Computed properties of MgSiPAs (R3m)

This crystal was modelled from HgSiPAs (R3m; itself made from GaP by substitution) by replacing Hg by Mg.

The geometry is from PBE (VASP, 450 eV cutoff) under symmetry constraints.

Computing times, on virtual CPUs of a shared server
Method | k-points | One run
PBE (VASP) | 10×10×10 | 77 s on 1 CPU
One run is the wall time to compute the 4-atom cell from scratch, at fixed geometry with those k-points, plus any analysis of its bands, orbitals and charges, which differs between methods.

A machine-learned potential finds that this structure, once disturbed, distorts and gains at least 88 meV per atom. The density of states is a broadened average over interpolated bands, and can be 20% or more from the value at the Fermi level itself. The formation energy's elemental references include orthorhombic P. The Fermi velocity is from interpolated bands, which at times puts it 10 to 20% too low.

data_MgSiPAs
_symmetry_space_group_name_H-M 'R3m'
_symmetry_Int_Tables_number 160
_cell_length_a 3.947
_cell_length_b 3.947
_cell_length_c 20.878
_cell_angle_alpha 90
_cell_angle_beta 90
_cell_angle_gamma 120
loop_
_atom_site_label
_atom_site_fract_x
_atom_site_fract_y
_atom_site_fract_z
Si1 0 0 0.5659
P1 0 0 0.944
As1 0 0 0.0528
Mg1 0 0 0.4373

Formation energy (eV/atom): PBE gives 0.053
Volume per atom (Å³): PBE gives 23.48
Density of states at E_F (states/eV per atom): PBE gives 0.38
Mean Fermi velocity (10⁵ m/s): PBE gives 3.8

It has no band gap in PBE. The machine-learned potential MACE-MPA-0 has no result, as it relaxes the parent to another structure.

In PBE it is unstable against its elements.